Relaxed structures: NiSi

Films of NiSi with (010) faces were cut to different thicknesses. Each has the bulk's composition, and bare surfaces. The in-plane lattice was held at the bulk's, and all atoms relaxed.

The (010) surface of NiSi (Pmmn), 11.4 Å film, relaxed in PBEsol (VASP):
14
Lattice="4.677 0 0 0 2.9636 0 0 0 22.7886" pbc="T T F"
Si 0.715 1.482 6.5
Ni 3.046 1.482 6.649
Si 3.949 0 8.094
Ni 1.593 0 8.167
Si 0.75 1.482 9.766
Ni 3.096 1.482 9.767
Ni 1.621 0 11.394
Si 3.953 0 11.394
Si 0.75 1.482 13.022
Ni 3.096 1.482 13.022
Ni 1.593 0 14.622
Si 3.949 0 14.695
Ni 3.046 1.482 16.14
Si 0.715 1.482 16.288
